Relaxed structures: Co2PdNi

Films of Co2PdNi with (100) faces were cut to different thicknesses. Each has the bulk's composition, and bare surfaces. The in-plane lattice was held at the bulk's, and all atoms relaxed.

Co2PdNi (I-4m2), spin-polarized, relaxed in PBEsol:
{"group": "I-4m2", "cell": {"a": 3.626, "c": 7.047}, "sites": [["Co", "2a", 0, 0, 0], ["Co", "2d", 0, 0.5, 0.75], ["Ni", "2b", 0, 0, 0.5], ["Pd", "2c", 0, 0.5, 0.25]]}

The (100) surface of Co2PdNi (I-4m2), 3.6 Å film, spin-polarized, relaxed in r2SCAN:
8
Lattice="3.7053 0 0 0 6.9371 0 0 0 14.8131" pbc="T T F"
Pd 0 1.666 6.177
Co 1.853 3.678 6.534
Ni 1.853 6.754 6.679
Co 0 5.245 6.839
Co 1.853 1.777 7.974
Ni 0 3.285 8.134
Co 0 0.209 8.279
Pd 1.853 5.134 8.636

The (100) surface of Co2PdNi (I-4m2), 3.6 Å film, spin-polarized, relaxed in PBEsol:
8
Lattice="3.6263 0 0 0 7.047 0 0 0 14.8131" pbc="T T F"
Pd 0 1.806 6.19
Ni 1.813 6.838 6.599
Co 1.813 3.734 6.714
Co 0 5.239 6.859
Co 1.813 1.716 7.954
Co 0 0.21 8.099
Ni 0 3.315 8.214
Pd 1.813 5.33 8.623

The (100) surface of Co2PdNi (I-4m2), 5.4 Å film, spin-polarized, relaxed in PBEsol:
12
Lattice="3.6263 0 0 0 7.047 0 0 0 16.6261" pbc="T T F"
Pd 0 1.778 6.446
Co 1.813 3.57 6.567
Co 0 5.24 6.564
Ni 1.813 7.026 6.605
Co 0 0.025 8.313
Co 1.813 1.776 8.313
Ni 0 3.505 8.313
Pd 1.813 5.274 8.313
Ni 1.813 7.026 10.022
Co 1.813 3.57 10.059
Co 0 5.24 10.063
Pd 0 1.778 10.18

The (100) surface of Co2PdNi (I-4m2), 7.3 Å film, spin-polarized, relaxed in r2SCAN:
16
Lattice="3.7053 0 0 0 6.9371 0 0 0 18.4392" pbc="T T F"
Pd 0 1.735 6.326
Co 1.853 3.568 6.46
Co 0 5.211 6.573
Ni 1.853 6.861 6.563
Co 0 0.009 8.236
Co 1.853 1.751 8.183
Ni 0 3.441 8.253
Pd 1.853 5.172 8.373
Pd 0 1.704 10.067
Co 1.853 3.478 10.204
Ni 1.853 6.909 10.186
Co 0 5.22 10.257
Co 1.853 1.742 11.866
Ni 0 3.393 11.876
Co 0 0.1 11.979
Pd 1.853 5.203 12.113

The (100) surface of Co2PdNi (I-4m2), 7.3 Å film, spin-polarized, relaxed in PBEsol:
16
Lattice="3.6263 0 0 0 7.047 0 0 0 18.4392" pbc="T T F"
Pd 0 1.785 6.399
Co 1.813 3.61 6.591
Co 0 5.243 6.604
Ni 1.813 6.978 6.605
Co 0 0.006 8.224
Co 1.813 1.775 8.196
Ni 0 3.519 8.276
Pd 1.813 5.273 8.4
Pd 0 1.749 10.039
Co 1.813 3.529 10.215
Co 0 5.298 10.243
Ni 1.813 7.043 10.163
Co 0 0.086 11.848
Co 1.813 1.719 11.836
Ni 0 3.454 11.834
Pd 1.813 5.309 12.04
